Relaxed structures: Bi2Te3

A second layer was laid on a sheet of Bi2Te3, in different stackings. The atoms and the in-plane lattice relaxed, and the threefold axis kept the layers from sliding.

A sheet of Bi2Te3, two layers, parallel, Te over Te, relaxed in PBE+D3(BJ) (GPAW):
10
Lattice="4.3364 0 0 -2.1682 3.7554 0 0 0 31.8528" pbc="T T F"
Te 0 0 6.485
Bi 2.168 1.252 8.229
Te 0 2.504 10.275
Bi 0 0 12.315
Te 2.168 1.252 14.067
Te 2.168 1.252 17.786
Bi 0 2.504 19.538
Te 0 0 21.578
Bi 2.168 1.252 23.624
Te 0 2.504 25.368

A sheet of Bi2Te3, two layers, turned 180°, Te over Bi, relaxed in PBE+D3(BJ) (GPAW):
10
Lattice="4.3446 0 0 -2.1723 3.7626 0 0 0 31.1528" pbc="T T F"
Te 0 0 6.617
Bi 2.172 1.254 8.357
Te 0 2.508 10.404
Bi 0 0 12.438
Te 2.172 1.254 14.194
Te 0 0 16.96
Bi 0 2.508 18.711
Te 2.172 1.254 20.751
Bi 0 0 22.796
Te 0 2.508 24.537
